Relaxed structures: InSbS2

In InSbS2, every S atom was replaced by Se or Te. Each began in the structure of InSbS2, and the atoms and the lattice relaxed within its symmetry.

InSbS2 (R3m), relaxed in LDA (SIESTA):
{"group": "R3m", "cell": {"a": 3.895, "c": 22.035}, "sites": [["In", "3a", 0, 0, 0.8273], ["S", "3a", 0, 0, 0.4094], ["S", "3a", 0, 0, 0.5962], ["Sb", "3a", 0, 0, 0.0001]]}

InSbSe2 (R3m), relaxed in rVV10 (our DFT code):
{"group": "R3m", "cell": {"a": 4.176, "c": 23.396}, "sites": [["In", "3a", 0, 0, 0.1739], ["Sb", "3a", 0, 0, 0.0002], ["Se", "3a", 0, 0, 0.4026], ["Se", "3a", 0, 0, 0.5904]]}

InSbSe2 (R3m), relaxed in LDA (SIESTA):
{"group": "R3m", "cell": {"a": 4.063, "c": 22.65}, "sites": [["In", "3a", 0, 0, 0.1715], ["Sb", "3a", 0, 0, 0.9999], ["Se", "3a", 0, 0, 0.406], ["Se", "3a", 0, 0, 0.5896]]}

InSbTe2 (R3m), relaxed in rVV10 (our DFT code):
{"group": "R3m", "cell": {"a": 4.435, "c": 24.483}, "sites": [["In", "3a", 0, 0, 0.1713], ["Sb", "3a", 0, 0, 0.9998], ["Te", "3a", 0, 0, 0.406], ["Te", "3a", 0, 0, 0.5899]]}

InSbTe2 (R3m), relaxed in LDA (SIESTA):
{"group": "R3m", "cell": {"a": 4.287, "c": 23.691}, "sites": [["In", "3a", 0, 0, 0.1696], ["Sb", "3a", 0, 0, 0.9995], ["Te", "3a", 0, 0, 0.4097], ["Te", "3a", 0, 0, 0.5882]]}

InSbSe2 (R3m), held on the lattice of InSbS2, relaxed in r2SCAN+rVV10 (our DFT code):
{"group": "R3m", "cell": {"a": 3.901, "c": 23.312}, "sites": [["In", "3a", 0, 0, 0.8278], ["Sb", "3a", 0, 0, 0.9998], ["Se", "3a", 0, 0, 0.4113], ["Se", "3a", 0, 0, 0.5941]]}

InSbSe2 (R3m), held on the lattice of InSbS2, relaxed in rVV10 (our DFT code):
{"group": "R3m", "cell": {"a": 4.005, "c": 22.963}, "sites": [["In", "3a", 0, 0, 0.8304], ["Sb", "3a", 0, 0, 0.0002], ["Se", "3a", 0, 0, 0.4105], ["Se", "3a", 0, 0, 0.5919]]}

InSbSe2 (R3m), held on the lattice of InSbS2, relaxed in LDA (SIESTA):
{"group": "R3m", "cell": {"a": 3.894, "c": 22.031}, "sites": [["In", "3a", 0, 0, 0.8318], ["Sb", "3a", 0, 0, 0.0005], ["Se", "3a", 0, 0, 0.413], ["Se", "3a", 0, 0, 0.5877]]}
